Relaxed structures: Ta2NbW2Mo4

Films of Ta2NbW2Mo4 with (100) faces were cut to different thicknesses. Each has the bulk's composition, and bare surfaces. Indices refer to the conventional cell of the ordered crystal (C2/m). The in-plane lattice was held at the bulk's, and all atoms relaxed.

The (100) surface of Ta2NbW2Mo4 (C2/m), 6.4 Å film, relaxed in r2SCAN (VASP):
9
Lattice="3.1957 0 0 0 7.1442 0 0 0 18.6529" pbc="T T F"
Mo 1.598 3.662 6.659
W 0 5.583 7.129
Ta 1.598 0.673 7.898
Mo 0 2.848 8.596
Nb 1.598 4.979 9.326
Mo 0 7.11 10.056
Ta 1.598 2.141 10.755
W 0 4.375 11.524
Mo 1.598 6.296 11.994

The (100) surface of Ta2NbW2Mo4 (C2/m), 6.4 Å film, relaxed in PBEsol (GPAW):
9
Lattice="3.1726 0 0 0 7.0979 0 0 0 18.6529" pbc="T T F"
Mo 1.586 3.605 6.696
W 0 5.535 7.147
Ta 1.586 0.662 7.89
Mo 0 2.824 8.619
Nb 1.586 4.947 9.326
Mo 0 7.069 10.034
Ta 1.586 2.134 10.763
W 0 4.359 11.506
Mo 1.586 6.289 11.957

The (100) surface of Ta2NbW2Mo4 (C2/m), 12.8 Å film, relaxed in r2SCAN (VASP):
18
Lattice="3.1957 0 0 0 7.1442 0 0 0 25.0716" pbc="T T F"
Mo 1.598 3.7 6.625
W 0 5.604 7.156
Ta 1.598 0.655 7.838
Mo 0 2.85 8.54
Nb 1.598 4.978 9.338
Mo 0 7.099 10.03
Ta 1.598 2.086 10.71
W 0 4.268 11.528
Mo 1.598 6.416 12.158
Mo 0 1.378 12.913
W 1.598 3.525 13.544
Ta 0 5.707 14.362
Mo 1.598 0.694 15.041
Nb 0 2.815 15.733
Mo 1.598 4.943 16.531
Ta 0 7.138 17.234
W 1.598 2.19 17.916
Mo 0 4.093 18.447

The (100) surface of Ta2NbW2Mo4 (C2/m), 12.8 Å film, relaxed in PBEsol (GPAW):
18
Lattice="3.1726 0 0 0 7.0979 0 0 0 25.0716" pbc="T T F"
Mo 1.586 3.64 6.691
W 0 5.557 7.21
Ta 1.586 0.645 7.863
Mo 0 2.82 8.589
Nb 1.586 4.947 9.365
Mo 0 7.051 10.05
Ta 1.586 2.068 10.732
W 0 4.239 11.532
Mo 1.586 6.372 12.162
Mo 0 1.37 12.91
W 1.586 3.504 13.54
Ta 0 5.674 14.34
Mo 1.586 0.691 15.022
Nb 0 2.795 15.707
Mo 1.586 4.922 16.483
Ta 0 0 17.208
W 1.586 2.186 17.861
Mo 0 4.103 18.38

The (100) surface of Ta2NbW2Mo4 (C2/m), 19.3 Å film, relaxed in r2SCAN (VASP):
27
Lattice="3.1957 0 0 0 7.1442 0 0 0 31.4903" pbc="T T F"
Mo 1.598 3.697 6.598
W 0 5.604 7.127
Ta 1.598 0.656 7.806
Mo 0 2.846 8.51
Nb 1.598 4.977 9.306
Mo 0 7.098 9.997
Ta 1.598 2.085 10.678
W 0 4.261 11.493
Mo 1.598 6.41 12.121
Mo 0 1.378 12.889
W 1.598 3.519 13.53
Ta 0 5.691 14.316
Mo 1.598 0.694 14.995
Nb 0 2.814 15.745
Mo 1.598 4.934 16.495
Ta 0 7.081 17.175
W 1.598 2.109 17.96
Mo 0 4.25 18.601
Mo 1.598 6.362 19.369
W 0 1.366 19.998
Ta 1.598 3.543 20.812
Mo 0 5.674 21.493
Nb 1.598 0.651 22.184
Mo 0 2.782 22.98
Ta 1.598 4.972 23.684
W 0 0.024 24.363
Mo 1.598 1.931 24.893

The (100) surface of Ta2NbW2Mo4 (C2/m), 19.3 Å film, relaxed in PBEsol (GPAW):
27
Lattice="3.1726 0 0 0 7.0979 0 0 0 31.4903" pbc="T T F"
Mo 1.586 3.638 6.687
W 0 5.554 7.206
Ta 1.586 0.642 7.862
Mo 0 2.815 8.585
Nb 1.586 4.942 9.36
Mo 0 7.049 10.047
Ta 1.586 2.067 10.727
W 0 4.231 11.526
Mo 1.586 6.365 12.154
Mo 0 1.368 12.912
W 1.586 3.495 13.557
Ta 0 5.655 14.325
Mo 1.586 0.689 15.004
Nb 0 2.796 15.745
Mo 1.586 4.902 16.486
Ta 0 7.034 17.165
W 1.586 2.096 17.933
Mo 0 4.223 18.578
Mo 1.586 6.325 19.336
W 0 1.36 19.964
Ta 1.586 3.524 20.763
Mo 0 5.641 21.444
Nb 1.586 0.649 22.13
Mo 0 2.777 22.905
Ta 1.586 4.949 23.629
W 0 0.038 24.284
Mo 1.586 1.954 24.803
